Relaxed structures: Li2CO3

In Li2CO3, every O atom was replaced by S or Se. Each began in the structure of Li2CO3, and the atoms and the lattice relaxed within its symmetry.

Li2CO3 (P63/mcm), relaxed in PBE (VASP):
{"group": "P6_3/mcm", "cell": {"a": 4.642, "c": 5.371}, "sites": [["C", "2a", 0, 0, 0.25], ["Li", "4d", "1/3", "2/3", 0], ["O", "6g", 0, 0.2809, 0.25]]}

Li2CO3 (P63/mcm), relaxed in AM05 (SIESTA):
{"group": "P6_3/mcm", "cell": {"a": 4.626, "c": 5.319}, "sites": [["C", "2a", 0, 0, 0.25], ["Li", "4d", "1/3", "2/3", 0], ["O", "6g", 0, 0.2827, 0.25]]}

Li2CS3 (P63/mcm), relaxed in r2SCAN (VASP):
{"group": "P6_3/mcm", "cell": {"a": 5.804, "c": 6.565}, "sites": [["C", "2a", 0, 0, 0.25], ["Li", "4d", "1/3", "2/3", 0], ["S", "6g", 0, 0.2958, 0.25]]}

Li2CS3 (P63/mcm), relaxed in AM05 (SIESTA):
{"group": "P6_3/mcm", "cell": {"a": 5.811, "c": 6.618}, "sites": [["C", "2a", 0, 0, 0.25], ["Li", "4d", "1/3", "2/3", 0], ["S", "6g", 0, 0.2991, 0.25]]}

Li2CSe3 (P63/mcm), relaxed in PBEsol (Quantum ESPRESSO):
{"group": "P6_3/mcm", "cell": {"a": 6.072, "c": 6.79}, "sites": [["C", "2a", 0, 0, 0.25], ["Li", "4d", "1/3", "2/3", 0], ["Se", "6g", 0, 0.3074, 0.25]]}

Li2CSe3 (P63/mcm), relaxed in AM05 (SIESTA):
{"group": "P6_3/mcm", "cell": {"a": 6.169, "c": 6.94}, "sites": [["C", "2a", 0, 0, 0.25], ["Li", "4d", "1/3", "2/3", 0], ["Se", "6g", 0, 0.3066, 0.25]]}
